Relaxed structures: PdPtGe

In PdPtGe, one Ge atom in 12 was replaced by Al or As. All runs used one cell of 36 atoms, in which the atoms and the lattice relaxed.

Al substituting for Ge in PdPtGe (P63mc), 1 in 12, relaxed in r2SCAN:
{"group": "P31m", "cell": {"a": 7.081, "c": 13.222}, "sites": [["Al", "1a", 0, 0, 0.5813], ["Ge", "1a", 0, 0, 0.0727], ["Ge", "2b", "1/3", "2/3", 0.073], ["Ge", "2b", "1/3", "2/3", 0.5713], ["Ge", "3c", 0, 0.6645, 0.8216], ["Ge", "3c", 0, 0.6686, 0.3244], ["Pd", "3c", 0, 0.3268, 0.749], ["Pd", "3c", 0, 0.3287, 0.5012], ["Pd", "3c", 0, 0.3336, 0.0002], ["Pd", "3c", 0, 0.3339, 0.2509], ["Pt", "1a", 0, 0, 0.384], ["Pt", "1a", 0, 0, 0.8812], ["Pt", "2b", "1/3", "2/3", 0.3811], ["Pt", "2b", "1/3", "2/3", 0.8808], ["Pt", "3c", 0, 0.6601, 0.6304], ["Pt", "3c", 0, 0.667, 0.132]]}

Al substituting for Ge in PdPtGe (P63mc), 1 in 12, relaxed in PBEsol:
{"group": "P31m", "cell": {"a": 7.099, "c": 12.855}, "sites": [["Al", "1a", 0, 0, 0.5858], ["Ge", "1a", 0, 0, 0.0752], ["Ge", "2b", "1/3", "2/3", 0.0754], ["Ge", "2b", "1/3", "2/3", 0.5733], ["Ge", "3c", 0, 0.6646, 0.824], ["Ge", "3c", 0, 0.6688, 0.327], ["Pd", "3c", 0, 0.3266, 0.748], ["Pd", "3c", 0, 0.3288, 0.5001], ["Pd", "3c", 0, 0.3336, 0.9993], ["Pd", "3c", 0, 0.3337, 0.25], ["Pt", "1a", 0, 0, 0.3831], ["Pt", "1a", 0, 0, 0.8795], ["Pt", "2b", "1/3", "2/3", 0.3791], ["Pt", "2b", "1/3", "2/3", 0.8792], ["Pt", "3c", 0, 0.6594, 0.6287], ["Pt", "3c", 0, 0.6669, 0.1304]]}

As substituting for Ge in PdPtGe (P63mc), 1 in 12, relaxed in r2SCAN:
{"group": "P31m", "cell": {"a": 7.097, "c": 13.203}, "sites": [["As", "1a", 0, 0, 0.5698], ["Ge", "1a", 0, 0, 0.073], ["Ge", "2b", "1/3", "2/3", 0.0731], ["Ge", "2b", "1/3", "2/3", 0.5746], ["Ge", "3c", 0, 0.6659, 0.3227], ["Ge", "3c", 0, 0.6673, 0.8241], ["Pd", "3c", 0, 0.3328, 0.2504], ["Pd", "3c", 0, 0.3331, 0.0005], ["Pd", "3c", 0, 0.3363, 0.751], ["Pd", "3c", 0, 0.3371, 0.5002], ["Pt", "1a", 0, 0, 0.381], ["Pt", "1a", 0, 0, 0.8807], ["Pt", "2b", "1/3", "2/3", 0.3813], ["Pt", "2b", "1/3", "2/3", 0.8814], ["Pt", "3c", 0, 0.6665, 0.131], ["Pt", "3c", 0, 0.6703, 0.6319]]}

As substituting for Ge in PdPtGe (P63mc), 1 in 12, relaxed in PBEsol:
{"group": "P31m", "cell": {"a": 7.101, "c": 12.899}, "sites": [["As", "1a", 0, 0, 0.5709], ["Ge", "1a", 0, 0, 0.0751], ["Ge", "2b", "1/3", "2/3", 0.0751], ["Ge", "2b", "1/3", "2/3", 0.577], ["Ge", "3c", 0, 0.6655, 0.3247], ["Ge", "3c", 0, 0.6673, 0.8262], ["Pd", "3c", 0, 0.3328, 0.2495], ["Pd", "3c", 0, 0.3331, 0.9997], ["Pd", "3c", 0, 0.3363, 0.7503], ["Pd", "3c", 0, 0.3368, 0.4996], ["Pt", "1a", 0, 0, 0.3791], ["Pt", "1a", 0, 0, 0.8795], ["Pt", "2b", "1/3", "2/3", 0.3804], ["Pt", "2b", "1/3", "2/3", 0.88], ["Pt", "3c", 0, 0.6664, 0.1297], ["Pt", "3c", 0, 0.6709, 0.6306]]}
